Computed properties of TiNbMo2S8 (P-6m2)

This crystal was built from ZrWMo2S8 (P-6m2; itself made from MoS2 by substitution) by replacing W by Nb, then replacing Zr by Ti.

How was it computed?
r2SCAN+D3(BJ): meta-GGA DFT (VASP), gave the structure
HSE06+D3(BJ): hybrid DFT (VASP), relaxed for itself

Computing times, on virtual CPUs of a shared Intel Xeon server
Method | k-points | One run
r2SCAN+D3(BJ) (VASP) | 11×11×1 | 6.9 min on 1 CPU
HSE06+D3(BJ) (VASP) | 10×10×1 | 28 min on 16 CPUs
One run is the wall time to compute the 12-atom cell from scratch, at fixed geometry with those k-points, plus any analysis of its bands, orbitals and charges, which differs between methods. HSE06+D3(BJ) (VASP) takes its exact exchange from every second k-point along each axis.

The formation energy's elemental references include the S8 molecule. HSE06+D3(BJ) (VASP): In tests on layered crystals, this functional made a layer's own lattice about 1% too small, and put the layers about 3% too close. HSE06+D3(BJ) tends to make a metal's bands too wide and its moments too large, so a GGA is often nearer to measurement. The density of states is a broadened average over interpolated bands, and can be 20% or more from the value at the Fermi level itself.

Where are the atoms?
The crystal is hexagonal, P-6m2 (No. 187), with a = 3.247 Å, c = 24.340 Å. Its sites are S 2i (2/3, 1/3, 0.1880), 2h (1/3, 2/3, 0.0648), 2i (2/3, 1/3, 0.3135), 2h (1/3, 2/3, 0.4378); Ti 1f (2/3, 1/3, 1/2); Mo 2h (1/3, 2/3, 0.2507); Nb 1e (2/3, 1/3, 0).

What does the calculation predict?
Property | Method and value
Formation energy (eV/atom) | r2SCAN+D3(BJ) gives −1.180, HSE06+D3(BJ) gives −1.174
Volume per atom (Å³) | r2SCAN+D3(BJ) gives 18.52, HSE06+D3(BJ) gives 17.26
Density of states within 0.4 eV of E_F (states/eV per atom) | r2SCAN+D3(BJ) gives 0.31, HSE06+D3(BJ) gives 0.21

It has no band gap in r2SCAN+D3(BJ), and the states at the Fermi level are mainly Nb d and Ti d. It has none in HSE06+D3(BJ) either.